Relaxed structures: CdAl2O4

In CdAl2O4, a fraction x of the O atoms was replaced by S. Every composition used one cell of 14 atoms with 8 of these sites, and the atoms and the lattice relaxed.

CdAl2O4 (Fd-3m), relaxed in r2SCAN (VASP):
{"group": "Fd-3m", "origin": 2, "cell": {"a": 8.385}, "sites": [["Al", "16d", 0, 0, 0.5], ["Cd", "8a", 0.125, 0.125, 0.125], ["O", "32e", 0.0205, 0.0205, 0.7295]]}

CdAl2SO3 (R-3m), relaxed in PBEsol (Quantum ESPRESSO):
{"group": "R-3m", "cell": {"a": 6.254, "c": 15.294}, "sites": [["Al", "3a", 0, 0, 0], ["Al", "9d", 0, 0.5, 0.5], ["Cd", "6c", 0, 0, 0.4107], ["O", "18h", 0.066, 0.533, 0.763], ["S", "6c", 0, 0, 0.2583]]}

CdAl2S2O2 (Imma), unstable to distortion according to a learned potential, relaxed in PBEsol (Quantum ESPRESSO):
{"group": "Imma", "cell": {"a": 6.43, "b": 6.787, "c": 9.108}, "sites": [["Al", "4a", 0, 0, 0], ["Al", "4d", 0.25, 0.25, 0.75], ["Cd", "4e", 0, 0.25, 0.2835], ["O", "8h", 0, 0.0663, 0.7869], ["S", "8i", 0.2498, 0.25, 0.0127]]}

Cd2Al4S7O (R3m), relaxed in PBEsol (Quantum ESPRESSO):
{"group": "R3m", "cell": {"a": 7.032, "c": 17.562}, "sites": [["Al", "3a", 0, 0, 0.8721], ["Al", "9b", 0.022, 0.511, 0.3714], ["Cd", "3a", 0, 0, 0.2359], ["Cd", "3a", 0, 0, 0.528], ["O", "3a", 0, 0, 0.6579], ["S", "3a", 0, 0, 0.1], ["S", "9b", 0.031, 0.5155, 0.6257], ["S", "9b", 0.1787, 0.3574, 0.4549]]}

CdAl2S4 (Fd-3m), relaxed in r2SCAN (VASP):
{"group": "Fd-3m", "origin": 2, "cell": {"a": 10.298}, "sites": [["Al", "16c", 0, 0, 0], ["Cd", "8b", 0.125, 0.125, 0.625], ["S", "32e", 0.0145, 0.0145, 0.2355]]}
